Relaxed structures: Hf3ZrO8

In Hf3ZrO8, one Hf atom in 6 (site 1 of 2) was replaced by Si or Cu. All runs used one cell of 24 atoms, in which the atoms and the lattice relaxed.

Si substituting for Hf (site 1 of 2) in Hf3ZrO8 (I-42m), 1 in 6, relaxed in r2SCAN (VASP):
{"group": "Amm2", "cell": {"a": 7.156, "b": 7.003, "c": 10.44}, "sites": [["Hf", "2a", 0, 0, 0.4994], ["Hf", "8f", 0.2475, 0.2497, 0.247], ["O", "4c", 0.2053, 0, 0.8388], ["O", "4c", 0.2345, 0, 0.5971], ["O", "4c", 0.2903, 0, 0.3452], ["O", "4c", 0.2974, 0, 0.0903], ["O", "4d", 0, 0.2146, 0.1424], ["O", "4d", 0, 0.2282, 0.39], ["O", "4e", 0.5, 0.2004, 0.6741], ["O", "4e", 0.5, 0.2059, 0.9274], ["Si", "2b", 0.5, 0, 0.0075], ["Zr", "2a", 0, 0, 0.9866], ["Zr", "2b", 0.5, 0, 0.5081]]}

Si substituting for Hf (site 1 of 2) in Hf3ZrO8 (I-42m), 1 in 6, relaxed in PBEsol (Quantum ESPRESSO):
{"group": "Amm2", "cell": {"a": 7.158, "b": 7.003, "c": 10.384}, "sites": [["Hf", "2a", 0, 0, 0.499], ["Hf", "8f", 0.2474, 0.2497, 0.247], ["O", "4c", 0.2067, 0, 0.8414], ["O", "4c", 0.2346, 0, 0.5988], ["O", "4c", 0.2898, 0, 0.3476], ["O", "4c", 0.2969, 0, 0.0918], ["O", "4d", 0, 0.2148, 0.1402], ["O", "4d", 0, 0.2289, 0.388], ["O", "4e", 0.5, 0.2004, 0.672], ["O", "4e", 0.5, 0.2067, 0.9259], ["Si", "2b", 0.5, 0, 0.0074], ["Zr", "2a", 0, 0, 0.9861], ["Zr", "2b", 0.5, 0, 0.5085]]}

Cu substituting for Hf (site 1 of 2) in Hf3ZrO8 (I-42m), 1 in 6, spin-polarized, relaxed in r2SCAN (VASP):
{"group": "Amm2", "cell": {"a": 6.96, "b": 7.29, "c": 10.384}, "sites": [["Cu", "2b", 0.5, 0, 0.9629], ["Hf", "2a", 0, 0, 0.4823], ["Hf", "8f", 0.2503, 0.2491, 0.2508], ["O", "4c", 0.223, 0, 0.6012], ["O", "4c", 0.2487, 0, 0.847], ["O", "4c", 0.2619, 0, 0.3459], ["O", "4c", 0.2824, 0, 0.0921], ["O", "4d", 0, 0.2108, 0.152], ["O", "4d", 0, 0.2487, 0.3964], ["O", "4e", 0.5, 0.2026, 0.6671], ["O", "4e", 0.5, 0.2464, 0.9157], ["Zr", "2a", 0, 0, 0.0029], ["Zr", "2b", 0.5, 0, 0.5139]]}

Cu substituting for Hf (site 1 of 2) in Hf3ZrO8 (I-42m), 1 in 6, spin-polarized, relaxed in PBEsol (Quantum ESPRESSO):
{"group": "Amm2", "cell": {"a": 6.975, "b": 7.271, "c": 10.313}, "sites": [["Cu", "2b", 0.5, 0, 0.9621], ["Hf", "2a", 0, 0, 0.4836], ["Hf", "8f", 0.2508, 0.2481, 0.2499], ["O", "4c", 0.2242, 0, 0.6039], ["O", "4c", 0.2521, 0, 0.8498], ["O", "4c", 0.2616, 0, 0.3492], ["O", "4c", 0.2804, 0, 0.0947], ["O", "4d", 0, 0.2139, 0.1488], ["O", "4d", 0, 0.2498, 0.3941], ["O", "4e", 0.5, 0.2033, 0.6644], ["O", "4e", 0.5, 0.2468, 0.914], ["Zr", "2a", 0, 0, 0.0036], ["Zr", "2b", 0.5, 0, 0.5136]]}
